Relaxed structures: Fe5Si

In Fe5Si, every Si atom was replaced by Ga, Ge, Sn or Pb. Each began in the structure of Fe5Si, and the atoms and the lattice relaxed within its symmetry.

Fe5Si (P4/mmm), spin-polarized, relaxed in r2SCAN (our DFT code):
{"group": "P4/mmm", "cell": {"a": 2.952, "c": 7.937}, "sites": [["Fe", "1a", 0, 0, 0], ["Fe", "2g", 0, 0, 0.3434], ["Fe", "2h", 0.5, 0.5, 0.1738], ["Si", "1d", 0.5, 0.5, 0.5]]}

Fe5Si (P4/mmm), spin-polarized, relaxed in r2SCAN+rVV10 (our DFT code):
{"group": "P4/mmm", "cell": {"a": 2.942, "c": 7.915}, "sites": [["Fe", "1a", 0, 0, 0], ["Fe", "2g", 0, 0, 0.3431], ["Fe", "2h", 0.5, 0.5, 0.1736], ["Si", "1d", 0.5, 0.5, 0.5]]}

Fe5Si (P4/mmm), spin-polarized, relaxed in MS1 (VASP):
{"group": "P4/mmm", "cell": {"a": 2.924, "c": 7.928}, "sites": [["Fe", "1a", 0, 0, 0], ["Fe", "2g", 0, 0, 0.3424], ["Fe", "2h", 0.5, 0.5, 0.1722], ["Si", "1d", 0.5, 0.5, 0.5]]}

Fe5Si (P4/mmm), spin-polarized, relaxed in HSE06 (our DFT code):
{"group": "P4/mmm", "cell": {"a": 3.03, "c": 7.945}, "sites": [["Fe", "1a", 0, 0, 0], ["Fe", "2g", 0, 0, 0.3405], ["Fe", "2h", 0.5, 0.5, 0.1732], ["Si", "1d", 0.5, 0.5, 0.5]]}

Fe5Ga (P4/mmm), spin-polarized, relaxed in r2SCAN (our DFT code):
{"group": "P4/mmm", "cell": {"a": 2.977, "c": 8.177}, "sites": [["Fe", "1a", 0, 0, 0], ["Fe", "2g", 0, 0, 0.3274], ["Fe", "2h", 0.5, 0.5, 0.1687], ["Ga", "1d", 0.5, 0.5, 0.5]]}

Fe5Ga (P4/mmm), spin-polarized, relaxed in PBEsol (our DFT code):
{"group": "P4/mmm", "cell": {"a": 2.857, "c": 8.269}, "sites": [["Fe", "1a", 0, 0, 0], ["Fe", "2g", 0, 0, 0.3232], ["Fe", "2h", 0.5, 0.5, 0.1657], ["Ga", "1d", 0.5, 0.5, 0.5]]}

Fe5Ga (P4/mmm), spin-polarized, relaxed in r2SCAN+rVV10 (our DFT code):
{"group": "P4/mmm", "cell": {"a": 2.966, "c": 8.139}, "sites": [["Fe", "1a", 0, 0, 0], ["Fe", "2g", 0, 0, 0.3279], ["Fe", "2h", 0.5, 0.5, 0.1688], ["Ga", "1d", 0.5, 0.5, 0.5]]}

Fe5Ga (P4/mmm), spin-polarized, relaxed in MS1 (VASP):
{"group": "P4/mmm", "cell": {"a": 2.97, "c": 8.015}, "sites": [["Fe", "1a", 0, 0, 0], ["Fe", "2g", 0, 0, 0.3281], ["Fe", "2h", 0.5, 0.5, 0.1672], ["Ga", "1d", 0.5, 0.5, 0.5]]}

Fe5Ge (P4/mmm), spin-polarized, relaxed in r2SCAN (our DFT code):
{"group": "P4/mmm", "cell": {"a": 3.019, "c": 7.996}, "sites": [["Fe", "1a", 0, 0, 0], ["Fe", "2g", 0, 0, 0.3317], ["Fe", "2h", 0.5, 0.5, 0.1697], ["Ge", "1d", 0.5, 0.5, 0.5]]}

Fe5Ge (P4/mmm), spin-polarized, relaxed in PBEsol (our DFT code) (doubtful: it relaxed to a cell whose proportions differ from the given one's by over 8%):
{"group": "P4/mmm", "cell": {"a": 2.853, "c": 8.217}, "sites": [["Fe", "1a", 0, 0, 0], ["Fe", "2g", 0, 0, 0.3315], ["Fe", "2h", 0.5, 0.5, 0.1666], ["Ge", "1d", 0.5, 0.5, 0.5]]}

Fe5Ge (P4/mmm), spin-polarized, relaxed in r2SCAN+rVV10 (our DFT code):
{"group": "P4/mmm", "cell": {"a": 3.006, "c": 7.971}, "sites": [["Fe", "1a", 0, 0, 0], ["Fe", "2g", 0, 0, 0.3319], ["Fe", "2h", 0.5, 0.5, 0.1697], ["Ge", "1d", 0.5, 0.5, 0.5]]}

Fe5Ge (P4/mmm), spin-polarized, relaxed in MS1 (VASP):
{"group": "P4/mmm", "cell": {"a": 2.998, "c": 7.889}, "sites": [["Fe", "1a", 0, 0, 0], ["Fe", "2g", 0, 0, 0.3349], ["Fe", "2h", 0.5, 0.5, 0.1691], ["Ge", "1d", 0.5, 0.5, 0.5]]}

Fe5Sn (P4/mmm), spin-polarized, relaxed in PBEsol (our DFT code):
{"group": "P4/mmm", "cell": {"a": 2.953, "c": 8.478}, "sites": [["Fe", "1a", 0, 0, 0], ["Fe", "2g", 0, 0, 0.306], ["Fe", "2h", 0.5, 0.5, 0.1584], ["Sn", "1d", 0.5, 0.5, 0.5]]}

Fe5Sn (P4/mmm), spin-polarized, relaxed in r2SCAN+rVV10 (our DFT code):
{"group": "P4/mmm", "cell": {"a": 3.087, "c": 8.314}, "sites": [["Fe", "1a", 0, 0, 0], ["Fe", "2g", 0, 0, 0.304], ["Fe", "2h", 0.5, 0.5, 0.1589], ["Sn", "1d", 0.5, 0.5, 0.5]]}

Fe5Sn (P4/mmm), spin-polarized, relaxed in MS1 (VASP):
{"group": "P4/mmm", "cell": {"a": 3.081, "c": 8.228}, "sites": [["Fe", "1a", 0, 0, 0], ["Fe", "2g", 0, 0, 0.3056], ["Fe", "2h", 0.5, 0.5, 0.1588], ["Sn", "1d", 0.5, 0.5, 0.5]]}

Fe5Sn (P4/mmm), spin-polarized, relaxed in HSE06 (our DFT code):
{"group": "P4/mmm", "cell": {"a": 3.179, "c": 8.455}, "sites": [["Fe", "1a", 0, 0, 0], ["Fe", "2g", 0, 0, 0.301], ["Fe", "2h", 0.5, 0.5, 0.1572], ["Sn", "1d", 0.5, 0.5, 0.5]]}

Fe5Pb (P4/mmm), spin-polarized, relaxed in r2SCAN (our DFT code):
{"group": "P4/mmm", "cell": {"a": 3.083, "c": 9.058}, "sites": [["Fe", "1a", 0, 0, 0], ["Fe", "2g", 0, 0, 0.2793], ["Fe", "2h", 0.5, 0.5, 0.1488], ["Pb", "1d", 0.5, 0.5, 0.5]]}

Fe5Pb (P4/mmm), spin-polarized, relaxed in PBEsol (our DFT code):
{"group": "P4/mmm", "cell": {"a": 3.055, "c": 8.586}, "sites": [["Fe", "1a", 0, 0, 0], ["Fe", "2g", 0, 0, 0.2873], ["Fe", "2h", 0.5, 0.5, 0.1518], ["Pb", "1d", 0.5, 0.5, 0.5]]}

Fe5Pb (P4/mmm), spin-polarized, relaxed in r2SCAN+rVV10 (our DFT code):
{"group": "P4/mmm", "cell": {"a": 3.09, "c": 8.827}, "sites": [["Fe", "1a", 0, 0, 0], ["Fe", "2g", 0, 0, 0.2842], ["Fe", "2h", 0.5, 0.5, 0.151], ["Pb", "1d", 0.5, 0.5, 0.5]]}

Fe5Pb (P4/mmm), spin-polarized, relaxed in MS1 (VASP):
{"group": "P4/mmm", "cell": {"a": 3.111, "c": 8.789}, "sites": [["Fe", "1a", 0, 0, 0], ["Fe", "2g", 0, 0, 0.2784], ["Fe", "2h", 0.5, 0.5, 0.1481], ["Pb", "1d", 0.5, 0.5, 0.5]]}

Fe5Ga (P4/mmm), held on the lattice of Fe5Si, spin-polarized, relaxed in r2SCAN (our DFT code):
{"group": "P4/mmm", "cell": {"a": 2.952, "c": 7.937}, "sites": [["Fe", "1a", 0, 0, 0], ["Fe", "2g", 0, 0, 0.3293], ["Fe", "2h", 0.5, 0.5, 0.1688], ["Ga", "1d", 0.5, 0.5, 0.5]]}

Fe5Ga (P4/mmm), held on the lattice of Fe5Si, spin-polarized, relaxed in PBEsol (our DFT code) (doubtful: it relaxed to a cell whose proportions differ from the given one's by over 8%):
{"group": "P4/mmm", "cell": {"a": 2.788, "c": 8.24}, "sites": [["Fe", "1a", 0, 0, 0], ["Fe", "2g", 0, 0, 0.3222], ["Fe", "2h", 0.5, 0.5, 0.1653], ["Ga", "1d", 0.5, 0.5, 0.5]]}

Fe5Ga (P4/mmm), held on the lattice of Fe5Si, spin-polarized, relaxed in r2SCAN+rVV10 (our DFT code):
{"group": "P4/mmm", "cell": {"a": 2.942, "c": 7.917}, "sites": [["Fe", "1a", 0, 0, 0], ["Fe", "2g", 0, 0, 0.3295], ["Fe", "2h", 0.5, 0.5, 0.1688], ["Ga", "1d", 0.5, 0.5, 0.5]]}

Fe5Ga (P4/mmm), held on the lattice of Fe5Si, spin-polarized, relaxed in MS1 (VASP):
{"group": "P4/mmm", "cell": {"a": 2.924, "c": 7.929}, "sites": [["Fe", "1a", 0, 0, 0], ["Fe", "2g", 0, 0, 0.3283], ["Fe", "2h", 0.5, 0.5, 0.1674], ["Ga", "1d", 0.5, 0.5, 0.5]]}
